Relaxed structures: ScZr2In3

Films of ScZr2In3 with (100) faces were cut to different thicknesses. Each has the bulk's composition, and bare surfaces. Indices refer to the conventional cell of the ordered crystal (Cmmm). On the tetragonal axes of the simpler crystal in which Sc and Zr aren't told apart, (100) is of the type {110}. The in-plane lattice was held at the bulk's, and all atoms relaxed.

The (100) surface of ScZr2In3 (Cmmm), 4.4 Å film, relaxed in r2SCAN:
12
Lattice="13.4133 0 0 0 4.4082 0 0 0 15.2071" pbc="T T F"
Sc 6.707 0 6.373
In 4.429 2.204 6.445
In 8.984 2.204 6.445
Zr 2.304 0 6.541
Zr 11.109 0 6.541
In 0 2.204 6.592
In 6.707 2.204 8.615
Zr 4.402 0 8.666
Zr 9.011 0 8.666
Sc 0 0 8.834
In 2.277 2.204 8.763
In 11.136 2.204 8.763

The (100) surface of ScZr2In3 (Cmmm), 4.4 Å film, relaxed in PBEsol:
12
Lattice="13.2891 0 0 0 4.3528 0 0 0 15.2071" pbc="T T F"
Sc 6.645 0 6.386
In 4.382 2.176 6.454
In 8.907 2.176 6.454
Zr 2.249 0 6.562
Zr 11.04 0 6.562
In 0 2.176 6.581
Zr 4.395 0 8.645
Zr 8.894 0 8.645
In 6.645 2.176 8.626
Sc 0 0 8.821
In 2.263 2.176 8.753
In 11.026 2.176 8.753

The (100) surface of ScZr2In3 (Cmmm), 6.6 Å film, relaxed in r2SCAN:
18
Lattice="13.4133 0 0 0 4.4082 0 0 0 17.4143" pbc="T T F"
In 0 2.204 6.374
In 4.399 2.204 6.42
In 9.014 2.204 6.42
Zr 2.251 0 6.543
Sc 6.707 0 6.479
Zr 11.163 0 6.543
Sc 0 0 8.707
Zr 4.493 0 8.707
Zr 8.92 0 8.707
In 2.229 2.204 8.707
In 6.707 2.204 8.707
In 11.184 2.204 8.707
Zr 2.251 0 10.872
Sc 6.707 0 10.935
Zr 11.163 0 10.872
In 0 2.204 11.041
In 4.399 2.204 10.994
In 9.014 2.204 10.994

The (100) surface of ScZr2In3 (Cmmm), 6.6 Å film, relaxed in PBEsol:
18
Lattice="13.2891 0 0 0 4.3528 0 0 0 17.4143" pbc="T T F"
In 0 2.176 6.39
In 4.357 2.176 6.443
In 8.932 2.176 6.443
Sc 6.645 0 6.514
Zr 2.223 0 6.578
Zr 11.066 0 6.578
Sc 0 0 8.707
Zr 4.461 0 8.707
Zr 8.828 0 8.707
In 2.205 2.176 8.707
In 6.645 2.176 8.707
In 11.084 2.176 8.707
Zr 2.223 0 10.836
Zr 11.066 0 10.836
Sc 6.645 0 10.9
In 0 2.176 11.024
In 4.357 2.176 10.971
In 8.932 2.176 10.971

The (100) surface of ScZr2In3 (Cmmm), 8.8 Å film, relaxed in r2SCAN:
24
Lattice="13.4133 0 0 0 4.4082 0 0 0 19.6214" pbc="T T F"
Sc 6.707 0 6.4
In 0 2.204 6.437
In 4.413 2.204 6.389
In 9 2.204 6.389
Zr 2.271 0 6.576
Zr 11.142 0 6.576
In 6.707 2.204 8.547
Zr 4.468 0 8.685
Zr 8.946 0 8.685
In 2.231 2.204 8.699
In 11.182 2.204 8.699
Sc 0 0 8.821
Sc 6.707 0 10.8
Zr 2.239 0 10.936
Zr 11.174 0 10.936
In 4.476 2.204 10.923
In 8.938 2.204 10.923
In 0 2.204 11.074
Zr 4.435 0 13.046
Zr 8.978 0 13.046
Sc 0 0 13.221
In 2.293 2.204 13.232
In 6.707 2.204 13.184
In 11.12 2.204 13.232

The (100) surface of ScZr2In3 (Cmmm), 8.8 Å film, relaxed in PBEsol:
24
Lattice="13.2891 0 0 0 4.3528 0 0 0 19.6214" pbc="T T F"
In 4.37 2.176 6.427
In 8.919 2.176 6.427
Sc 6.645 0 6.463
In 0 2.176 6.453
Zr 2.236 0 6.607
Zr 11.053 0 6.607
In 6.645 2.176 8.584
Zr 4.427 0 8.707
Zr 8.862 0 8.707
In 2.209 2.176 8.708
In 11.08 2.176 8.708
Sc 0 0 8.805
Sc 6.645 0 10.816
Zr 2.217 0 10.914
Zr 11.072 0 10.914
In 4.435 2.176 10.914
In 8.854 2.176 10.914
In 0 2.176 11.038
Zr 4.409 0 13.015
Zr 8.88 0 13.015
Sc 0 0 13.159
In 2.275 2.176 13.194
In 6.645 2.176 13.168
In 11.014 2.176 13.194
